Crystal record: Ti2TaWN4 (I4/mmm)

Ti2TaWN4 was built from Ti2TaNbN4 (I4/mmm; itself made from NbN by substitution) by replacing Nb by W.

The geometry is from PBEsol (420 eV cutoff) under symmetry constraints. Values from the hybrid HSE06 and the hybrid HISS+SOC follow a separate relaxation.

Computing times, on virtual CPUs of a shared AMD EPYC server
Method | k-points | One run
PBEsol | 12×12×12 | 51 s on 1 CPU
r2SCAN | 12×12×12 | 58 s on 1 CPU
HSE06 | 10×10×10 | 48 s on 8 CPUs
HISS+SOC | 10×10×10 | 3.5 min on 16 CPUs
One run is the wall time to compute the 8-atom cell from scratch, at fixed geometry with those k-points, plus any analysis of its bands, orbitals and charges, which differs between methods.

A machine-learned potential finds that this structure, once disturbed, distorts and gains at least 48 meV per atom. HSE06 tends to make a metal's bands too wide and its moments too large, so a GGA is often nearer to measurement. HISS+SOC tends to make a metal's bands too wide and its moments too large, so a GGA is often nearer to measurement. HISS is a doubly range-separated hybrid on PBE, with exact exchange only at middle range. The density of states is a broadened average over interpolated bands, and can be 20% or more from the value at the Fermi level itself.

Property | Method and value
Formation energy (eV/atom) | PBEsol gives −1.256, HSE06 gives −1.093
Volume per atom (Å³) | PBEsol gives 9.77, HSE06 gives 9.79, HISS+SOC gives 9.71
Bulk modulus (GPa) | PBEsol gives 341
Density of states at E_F (states/eV per atom) | PBEsol gives 0.47, HSE06 gives 0.37, HISS+SOC gives 0.34
Shear modulus (GPa) | PBEsol gives 160
Debye temperature from elasticity (K) | PBEsol gives 594

It has no band gap in PBEsol, and the states at the Fermi level are mainly Ti d and W d. It has none in HSE06 or HISS+SOC either. The machine-learned potential MACE-MPA-0 disagrees on the shear modulus, giving 75 GPa.

At 0 K, PBEsol finds it unstable, with imaginary vibration at the zone centre (down to 187i cm⁻¹).

The crystal is tetragonal (I4/mmm). Its primitive cell in POSCAR format:
Ti2TaWN4
1.0
-2.1419 2.1419 4.2604
2.1419 -2.1419 4.2604
2.1419 2.1419 -4.2604
N Ti W Ta
4 2 1 1
Direct
0.7503 0.7503 0
0.2497 0.2497 0
0 0.5 0.5
0.5 0 0.5
0.75 0.25 0.5
0.25 0.75 0.5
0 0 0
0.5 0.5 0